Relaxed structures: Rb2KPdF6

In Rb2KPdF6, a fraction x of the F atoms was replaced by Cl. Every composition used one cell of 10 atoms with 6 of these sites, and the atoms and the lattice relaxed.

Rb2KPdF6 (I4/m), relaxed in vdW-DF3-opt1 (Quantum ESPRESSO):
{"group": "I4/m", "cell": {"a": 6.097, "c": 9.412}, "sites": [["F", "4e", 0, 0, 0.2659], ["F", "8h", 0.151, 0.7141, 0.5], ["K", "2a", 0, 0, 0], ["Pd", "2b", 0, 0, 0.5], ["Rb", "4d", 0, 0.5, 0.25]]}

Rb2KPdF6 (I4/m), relaxed in HSE06 (our DFT code):
{"group": "I4/m", "cell": {"a": 6.216, "c": 9.51}, "sites": [["F", "4e", 0, 0, 0.2687], ["F", "8h", 0.1529, 0.7257, 0.5], ["K", "2a", 0, 0, 0], ["Pd", "2b", 0, 0, 0.5], ["Rb", "4d", 0, 0.5, 0.25]]}

Rb2KPdCl2F4 (I4/m), unstable to distortion according to a learned potential, relaxed in PBEsol (our DFT code):
{"group": "I4/m", "cell": {"a": 6.369, "c": 10.82}, "sites": [["Cl", "4e", 0, 0, 0.2682], ["F", "8h", 0.1488, 0.728, 0.5], ["K", "2a", 0, 0, 0], ["Pd", "2b", 0, 0, 0.5], ["Rb", "4d", 0, 0.5, 0.25]]}

Rb2KPdCl2F4 (I4/m), unstable to distortion according to a learned potential, relaxed in HSE06 (our DFT code):
{"group": "I4/m", "cell": {"a": 6.455, "c": 11.019}, "sites": [["Cl", "4e", 0, 0, 0.2684], ["F", "8h", 0.1518, 0.7364, 0.5], ["K", "2a", 0, 0, 0], ["Pd", "2b", 0, 0, 0.5], ["Rb", "4d", 0, 0.5, 0.25]]}

Rb2KPdCl4F2 (C2/m), relaxed in PBEsol (our DFT code):
{"group": "C2/m", "cell": {"a": 8.582, "b": 11.013, "c": 6.393, "beta": 124.44}, "sites": [["Cl", "4g", 0, 0.2679, 0], ["Cl", "4i", 0.2205, 0, 0.5993], ["F", "4i", 0.1423, 0.5, 0.8418], ["K", "2a", 0, 0, 0], ["Pd", "2b", 0, 0.5, 0], ["Rb", "4h", 0, 0.2996, 0.5]]}

Rb2KPdCl4F2 (C2/m), relaxed in vdW-DF3-opt1 (Quantum ESPRESSO):
{"group": "C2/m", "cell": {"a": 8.5, "b": 10.95, "c": 6.36, "beta": 124.58}, "sites": [["Cl", "4g", 0, 0.2657, 0], ["Cl", "4i", 0.217, 0, 0.5934], ["F", "4i", 0.1447, 0.5, 0.839], ["K", "2a", 0, 0, 0], ["Pd", "2b", 0, 0.5, 0], ["Rb", "4h", 0, 0.2976, 0.5]]}

Rb2KPdCl4F2 (C2/m), relaxed in HSE06 (our DFT code):
{"group": "C2/m", "cell": {"a": 8.773, "b": 11.167, "c": 6.525, "beta": 124.89}, "sites": [["Cl", "4g", 0, 0.2693, 0], ["Cl", "4i", 0.2283, 0, 0.5911], ["F", "4i", 0.1452, 0.5, 0.8593], ["K", "2a", 0, 0, 0], ["Pd", "2b", 0, 0.5, 0], ["Rb", "4h", 0, 0.3004, 0.5]]}

Rb2KPdCl5F (Cm), relaxed in PBEsol (our DFT code):
{"group": "Cm", "cell": {"a": 9.345, "b": 11.006, "c": 6.672, "beta": 129.1}, "sites": [["Cl", "2a", 0.2266, 0, 0.5684], ["Cl", "2a", 0.2844, 0.5, 0.4063], ["Cl", "2a", 0.3441, 0, 0.1437], ["Cl", "4b", 0.0061, 0.2674, 0.0021], ["F", "2a", 0.1336, 0.5, 0.8403], ["K", "2a", 0.4537, 0.5, 0.9853], ["Pd", "2a", 0.0018, 0.5, 0.9884], ["Rb", "4b", 0.0218, 0.271, 0.5317]]}

Rb2KPdCl5F (Cm), relaxed in HSE06 (our DFT code):
{"group": "Cm", "cell": {"a": 9.532, "b": 11.178, "c": 6.825, "beta": 129.53}, "sites": [["Cl", "2a", 0.2328, 0, 0.5704], ["Cl", "2a", 0.2808, 0.5, 0.4074], ["Cl", "2a", 0.3444, 0, 0.1341], ["Cl", "4b", 0.0062, 0.2678, 0.0005], ["F", "2a", 0.1369, 0.5, 0.8542], ["K", "2a", 0.4536, 0.5, 0.9867], ["Pd", "2a", 0.0036, 0.5, 0.9894], ["Rb", "4b", 0.0177, 0.2712, 0.5285]]}

Rb2KPdCl6 (I4/m), relaxed in PBEsol (our DFT code):
{"group": "I4/m", "cell": {"a": 7.19, "c": 11.161}, "sites": [["Cl", "4e", 0, 0, 0.2686], ["Cl", "8h", 0.1396, 0.7096, 0.5], ["K", "2a", 0, 0, 0], ["Pd", "2b", 0, 0, 0.5], ["Rb", "4d", 0, 0.5, 0.25]]}

Rb2KPdCl6 (I4/m), relaxed in vdW-DF3-opt1 (Quantum ESPRESSO):
{"group": "I4/m", "cell": {"a": 7.132, "c": 11.122}, "sites": [["Cl", "4e", 0, 0, 0.2664], ["Cl", "8h", 0.1437, 0.7065, 0.5], ["K", "2a", 0, 0, 0], ["Pd", "2b", 0, 0, 0.5], ["Rb", "4d", 0, 0.5, 0.25]]}

Rb2KPdCl6 (I4/m), relaxed in HSE06 (our DFT code):
{"group": "I4/m", "cell": {"a": 7.318, "c": 11.326}, "sites": [["Cl", "4e", 0, 0, 0.2688], ["Cl", "8h", 0.1416, 0.7155, 0.5], ["K", "2a", 0, 0, 0], ["Pd", "2b", 0, 0, 0.5], ["Rb", "4d", 0, 0.5, 0.25]]}
